Relaxed structures: SbAlTe3

Films of SbAlTe3 with (010) faces were cut to different thicknesses. Each has the bulk's composition, and bare surfaces. Indices refer to the conventional cell of the ordered crystal (P21/m). The in-plane lattice was held at the bulk's, and all atoms relaxed.

SbAlTe3 (P21/m), relaxed in PBEsol (VASP):
{"group": "P2_1/m", "cell": {"a": 8.083, "b": 4.042, "c": 10.708, "beta": 90.24}, "sites": [["Al", "2e", 0.0453, 0.25, 0.6193], ["Sb", "2e", 0.2907, 0.25, 0.0691], ["Te", "2e", 0.0068, 0.75, 0.1456], ["Te", "2e", 0.2244, 0.75, 0.5283], ["Te", "2e", 0.485, 0.25, 0.8244]]}

The (010) surface of SbAlTe3 (P21/m), 4.0 Å film, relaxed in r2SCAN (VASP):
10
Lattice="11.008 0.3395 0 0.2214 8.2614 0 0 0 15.0209" pbc="T T F"
Te 5.249 1.55 5.982
Te 9.477 7.778 6.208
Sb 0.945 2.523 6.666
Al 7.132 8.207 7.08
Te 1.841 5.104 7.453
Te 9.389 3.497 7.568
Al 4.098 0.394 7.941
Sb 10.284 6.078 8.355
Te 1.752 0.823 8.813
Te 5.981 7.051 9.039

The (010) surface of SbAlTe3 (P21/m), 4.0 Å film, relaxed in PBEsol (VASP):
10
Lattice="10.7087 -0.0003 0 -0.0342 8.0833 0 0 0 15.0209" pbc="T T F"
Te 5.028 1.251 5.888
Te 9.114 7.486 6.214
Sb 0.686 2.321 6.681
Al 6.764 7.945 7.121
Te 1.735 4.92 7.385
Te 8.939 3.163 7.636
Al 3.911 0.138 7.9
Sb 9.989 5.762 8.339
Te 1.56 0.597 8.807
Te 5.646 6.832 9.133

The (010) surface of SbAlTe3 (P21/m), 6.1 Å film, relaxed in r2SCAN (VASP):
15
Lattice="11.008 0.3395 0 0.2214 8.2614 0 0 0 17.0419" pbc="T T F"
Te 9.61 8.527 5.749
Te 5.366 7.27 6.279
Sb 0.428 2.009 6.449
Te 9.287 4.094 6.539
Al 7.079 0.563 6.712
Te 1.617 0.063 8.521
Te 6.124 2.244 8.521
Te 1.732 3.936 8.521
Sb 10.396 5.807 8.521
Al 4.562 8.386 8.521
Al 7.079 0.563 10.33
Te 9.287 4.094 10.503
Sb 0.428 2.009 10.593
Te 5.366 7.27 10.763
Te 9.61 8.527 11.293

The (010) surface of SbAlTe3 (P21/m), 6.1 Å film, relaxed in PBEsol (VASP):
15
Lattice="10.7087 -0.0003 0 -0.0342 8.0833 0 0 0 17.0419" pbc="T T F"
Te 9.152 7.944 5.836
Te 4.862 6.853 6.285
Sb 0.407 2.065 6.486
Te 8.911 3.711 6.549
Al 6.869 0.271 6.74
Te 1.494 0.093 8.521
Te 5.983 2.019 8.521
Te 1.668 4.016 8.521
Sb 9.987 5.502 8.521
Al 4.15 8.029 8.521
Al 6.869 0.271 10.302
Te 8.911 3.711 10.493
Sb 0.407 2.065 10.556
Te 4.862 6.853 10.757
Te 9.152 7.944 11.206

The (010) surface of SbAlTe3 (P21/m), 8.1 Å film, relaxed in r2SCAN (VASP):
20
Lattice="11.008 0.3395 0 0.2214 8.2614 0 0 0 19.0628" pbc="T T F"
Te 10.221 8.015 6.219
Sb 1.237 2.369 6.607
Te 6.292 6.24 6.876
Te 2.607 4.824 7.01
Al 8.062 7.962 7.637
Te 9.933 3.785 7.657
Te 6.292 1.782 8.249
Sb 0.349 5.94 8.235
Al 4.939 7.861 8.329
Te 2.226 0.502 8.732
Te 9.003 8.099 10.33
Al 6.29 0.74 10.734
Sb 10.88 2.661 10.828
Te 4.937 6.819 10.814
Al 3.167 0.639 11.426
Te 1.297 4.816 11.406
Te 8.622 3.777 12.053
Te 4.937 2.361 12.187
Sb 9.992 6.232 12.455
Te 1.008 0.586 12.844

The (010) surface of SbAlTe3 (P21/m), 8.1 Å film, relaxed in PBEsol (VASP):
20
Lattice="10.7087 -0.0003 0 -0.0342 8.0833 0 0 0 19.0628" pbc="T T F"
Te 9.795 7.518 6.179
Sb 1.095 2.162 6.684
Te 5.942 5.69 7.041
Te 2.4 4.699 7.25
Al 7.653 7.531 7.625
Te 9.492 3.182 7.776
Te 6.07 1.506 8.114
Sb 0.091 5.787 8.353
Al 4.524 7.357 8.389
Te 2.082 0.315 8.798
Te 8.592 7.768 10.265
Al 6.151 0.726 10.673
Sb 10.584 2.296 10.71
Te 4.605 6.577 10.949
Te 1.183 4.901 11.287
Al 3.022 0.552 11.438
Te 8.274 3.384 11.812
Te 4.733 2.393 12.022
Sb 9.579 5.92 12.379
Te 0.879 0.565 12.884
